Relaxed structures: Sc2GeSe4

In Sc2GeSe4, every Ge atom was replaced by Mg, Cd or Sn. Each began in the structure of Sc2GeSe4, and the atoms and the lattice relaxed within its symmetry.

Sc2GeSe4 (Fd-3m), relaxed in LDA (VASP):
{"group": "Fd-3m", "origin": 2, "cell": {"a": 11.087}, "sites": [["Ge", "8b", 0.125, 0.125, 0.625], ["Sc", "16c", 0, 0, 0], ["Se", "32e", 0.0097, 0.0097, 0.2403]]}

Sc2MgSe4 (Fd-3m), relaxed in r2SCAN (our DFT code):
{"group": "Fd-3m", "origin": 2, "cell": {"a": 11.174}, "sites": [["Mg", "8b", 0.125, 0.125, 0.625], ["Sc", "16c", 0, 0, 0], ["Se", "32e", 0.0076, 0.0076, 0.2424]]}

Sc2MgSe4 (Fd-3m), relaxed in LDA (VASP):
{"group": "Fd-3m", "origin": 2, "cell": {"a": 10.991}, "sites": [["Mg", "8b", 0.125, 0.125, 0.625], ["Sc", "16c", 0, 0, 0], ["Se", "32e", 0.0077, 0.0077, 0.2423]]}

Sc2CdSe4 (Fd-3m), relaxed in r2SCAN (our DFT code):
{"group": "Fd-3m", "origin": 2, "cell": {"a": 11.277}, "sites": [["Cd", "8b", 0.125, 0.125, 0.625], ["Sc", "16c", 0, 0, 0], ["Se", "32e", 0.0098, 0.0098, 0.2402]]}

Sc2CdSe4 (Fd-3m), relaxed in LDA (VASP):
{"group": "Fd-3m", "origin": 2, "cell": {"a": 11.071}, "sites": [["Cd", "8b", 0.125, 0.125, 0.625], ["Sc", "16c", 0, 0, 0], ["Se", "32e", 0.0096, 0.0096, 0.2404]]}

Sc2SnSe4 (Fd-3m), relaxed in PBEsol (our DFT code):
{"group": "Fd-3m", "origin": 2, "cell": {"a": 11.444}, "sites": [["Sc", "16c", 0, 0, 0], ["Se", "32e", 0.0146, 0.0146, 0.2354], ["Sn", "8b", 0.125, 0.125, 0.625]]}

Sc2SnSe4 (Fd-3m), relaxed in LDA (VASP):
{"group": "Fd-3m", "origin": 2, "cell": {"a": 11.339}, "sites": [["Sc", "16c", 0, 0, 0], ["Se", "32e", 0.0145, 0.0145, 0.2355], ["Sn", "8b", 0.125, 0.125, 0.625]]}

Sc2SnSe4 (Fd-3m), held on the lattice of Sc2GeSe4, relaxed in r2SCAN (our DFT code):
{"group": "Fd-3m", "origin": 2, "cell": {"a": 11.306}, "sites": [["Sc", "16c", 0, 0, 0], ["Se", "32e", 0.0136, 0.0136, 0.2364], ["Sn", "8b", 0.125, 0.125, 0.625]]}

Sc2SnSe4 (Fd-3m), held on the lattice of Sc2GeSe4, relaxed in PBEsol (our DFT code):
{"group": "Fd-3m", "origin": 2, "cell": {"a": 11.184}, "sites": [["Sc", "16c", 0, 0, 0], ["Se", "32e", 0.0136, 0.0136, 0.2364], ["Sn", "8b", 0.125, 0.125, 0.625]]}

Sc2SnSe4 (Fd-3m), held on the lattice of Sc2GeSe4, relaxed in LDA (VASP):
{"group": "Fd-3m", "origin": 2, "cell": {"a": 11.087}, "sites": [["Sc", "16c", 0, 0, 0], ["Se", "32e", 0.0134, 0.0134, 0.2366], ["Sn", "8b", 0.125, 0.125, 0.625]]}
